Relaxed structures: W2Mo2Te5Se3

The amount of Sb in W2Mo2Te5Se3 was varied, by putting it in place of one Te atom (site 5 of 5) in cells of 24 and 12 atoms. In each cell the atoms and the lattice relaxed.

Sb substituting for Te (site 5 of 5) in W2Mo2Te5Se3 (Cm), 10% Sb, relaxed in PBE+D3(BJ) (VASP):
24
Lattice="3.4089 -5.9095 -0.0707 -3.4091 -5.9096 -0.0707 -1.7043 2.7907 -13.2836" pbc="T T T"
Se -1.705 -5.047 -11.819
Se -1.705 0.869 -11.744
Te -3.413 -2.087 -11.526
Te 0.003 -2.086 -11.526
Te -1.702 -7.016 -8.518
Te -3.409 -4.073 -8.437
Te 0 -4.076 -8.444
Te -1.706 -1.107 -8.447
Mo 0 -8.004 -6.645
Mo -1.702 -5.101 -6.603
Mo 1.703 -5.101 -6.603
Mo 0.001 -2.099 -6.584
Se -1.714 -7.071 -5.03
Se -1.693 -1.162 -4.96
Te -3.409 -4.114 -4.757
Te 0.001 -4.101 -4.752
Te 0 -7.779 -2.032
Sb -0.001 -1.885 -2.019
Se -1.703 -4.841 -1.715
Se 1.702 -4.841 -1.715
W -0.001 -9.774 -0.191
W -1.715 -6.831 -0.138
W 1.714 -6.831 -0.138
W -0.001 -3.856 -0.116

Sb substituting for Te (site 5 of 5) in W2Mo2Te5Se3 (Cm), 20% Sb, relaxed in PBE+D3(BJ) (VASP):
12
Lattice="-3.3709 0 0 0 5.9115 0.0773 -1.6854 2.7772 -13.3433" pbc="T T T"
Se -1.685 6.77 -11.714
Te -3.371 3.799 -11.494
Te -3.371 1.829 -8.405
Te -1.685 4.8 -8.407
Mo -3.371 3.798 -6.536
Mo -1.685 6.708 -6.482
Se -1.685 4.738 -4.906
Te -3.371 1.796 -4.697
Sb -3.371 4.024 -1.981
Se -1.685 1.076 -1.645
W -3.371 2.065 -0.045
W -1.685 4.996 0.021
